Crystal record: Pb7Ga2 (P-31m)

Pb7Ga2 was modelled from In7Sn2 (P-31m) by replacing In by Pb, then replacing Sn by Ga.

VASP relaxed the cell in r2SCAN, with PBE PAW potentials (Ga_d, Pb_d), a 450 eV cutoff, Gaussian smearing of 0.1 eV. A copy was also relaxed with PBEsol (GPAW), the machine-learned potential PET-MAD-S 1.6 and OFR2 (VASP).

Computing times, on virtual CPUs of a shared Intel Xeon server
Method | k-points | One run
r2SCAN (VASP) | 7×7×4 | not given
r2SCAN (GPAW) | 7×7×4 | 13 min on 8 CPUs
PBEsol (GPAW) | 7×7×4 | 1.7 min on 6 CPUs
OFR2 (VASP) | 7×7×4 | not given
LAK (VASP) | 7×7×4 | not given
HSE06 (VASP) | 6×6×4 | not given
PET-MAD-S 1.6 | n/a | under 1 s on 1 CPU
One run is the wall time to compute the 9-atom cell from scratch, at fixed geometry with those k-points, plus any analysis of its bands, orbitals and charges, which differs between methods. HSE06 (VASP) takes its exact exchange from every second k-point along each axis.

OFR2 is an orbital-free form of r2SCAN, made for metals, which takes the density's Laplacian in place of the kinetic energy density. The density of states is a broadened average over interpolated bands, and can be 20% or more from the value at the Fermi level itself.

{"space_group": "P-31m (No. 162)", "abc_angstrom": [5.98, 5.98, 8.404], "angles": [90, 90, 120], "sites": [["Pb", "1a", 0, 0, 0], ["Pb", "6k", 0, 0.339, 0.3207], ["Ga", "2c", 0.3333, 0.6667, 0]]}

Property | r2SCAN | PBEsol | PET-MAD-S 1.6 | OFR2
Formation energy (eV/atom) | 0.077 | 0.037 | 0.096 | 0.066
Volume per atom (Å³) | 28.91 | 27.72 | 29.13 | 27.86
Bulk modulus (GPa) | n/a | n/a | 43 | n/a
Density of states within 0.4 eV of E_F (states/eV per atom) | 0.47 | 0.47 | n/a | 0.47

It has no band gap in r2SCAN, and the states at the Fermi level are mainly Pb p. It has none in HSE06 either. LAK in the program VASP disagrees on the volume per atom, giving 32.42 Å³.

At 0 K, PET-MAD-S 1.6 finds a vibration that is very soft or unstable. In r2SCAN it is unstable against its elements.